Relaxed structures: In4PAsSb2

Biaxial strain was applied to In4PAsSb2 in the (0001) plane. Positive strain is tensile. The atoms and the rest of the lattice relaxed, so that the only stress is the imposed one.

In4PAsSb2 (R3m), relaxed in PBE (VASP):
{"group": "R3m", "cell": {"a": 4.493, "c": 44.162}, "sites": [["As", "3a", 0, 0, 0.0626], ["In", "3a", 0, 0, 0.002], ["In", "3a", 0, 0, 0.2461], ["In", "3a", 0, 0, 0.5042], ["In", "3a", 0, 0, 0.7483], ["P", "3a", 0, 0, 0.5627], ["Sb", "3a", 0, 0, 0.3111], ["Sb", "3a", 0, 0, 0.8132]]}

In4PAsSb2 (R3m), -0.5% biaxial strain in the (0001) plane, relaxed in PBE (VASP):
{"group": "R3m", "cell": {"a": 4.471, "c": 44.287}, "sites": [["As", "3a", 0, 0, 0.9375], ["In", "3a", 0, 0, 0.2517], ["In", "3a", 0, 0, 0.4957], ["In", "3a", 0, 0, 0.7538], ["In", "3a", 0, 0, 0.9979], ["P", "3a", 0, 0, 0.4374], ["Sb", "3a", 0, 0, 0.187], ["Sb", "3a", 0, 0, 0.689]]}

In4PAsSb2 (R3m), -1% biaxial strain in the (0001) plane, relaxed in PBE (VASP):
{"group": "R3m", "cell": {"a": 4.449, "c": 44.414}, "sites": [["As", "3a", 0, 0, 0.0624], ["In", "3a", 0, 0, 0.0022], ["In", "3a", 0, 0, 0.2462], ["In", "3a", 0, 0, 0.5044], ["In", "3a", 0, 0, 0.7484], ["P", "3a", 0, 0, 0.5626], ["Sb", "3a", 0, 0, 0.3108], ["Sb", "3a", 0, 0, 0.8129]]}

In4PAsSb2 (R3m), -1.5% biaxial strain in the (0001) plane, relaxed in PBE (VASP):
{"group": "R3m", "cell": {"a": 4.426, "c": 44.54}, "sites": [["As", "3a", 0, 0, 0.0623], ["In", "3a", 0, 0, 0.0023], ["In", "3a", 0, 0, 0.2463], ["In", "3a", 0, 0, 0.5046], ["In", "3a", 0, 0, 0.7485], ["P", "3a", 0, 0, 0.5625], ["Sb", "3a", 0, 0, 0.3107], ["Sb", "3a", 0, 0, 0.8128]]}

In4PAsSb2 (R3m), -1.5% biaxial strain in the (0001) plane, other dimensions held, relaxed in PBE (VASP):
{"group": "R3m", "cell": {"a": 4.426, "c": 44.162}, "sites": [["As", "3a", 0, 0, 0.0624], ["In", "3a", 0, 0, 0.0022], ["In", "3a", 0, 0, 0.2462], ["In", "3a", 0, 0, 0.5045], ["In", "3a", 0, 0, 0.7484], ["P", "3a", 0, 0, 0.5627], ["Sb", "3a", 0, 0, 0.3108], ["Sb", "3a", 0, 0, 0.8129]]}
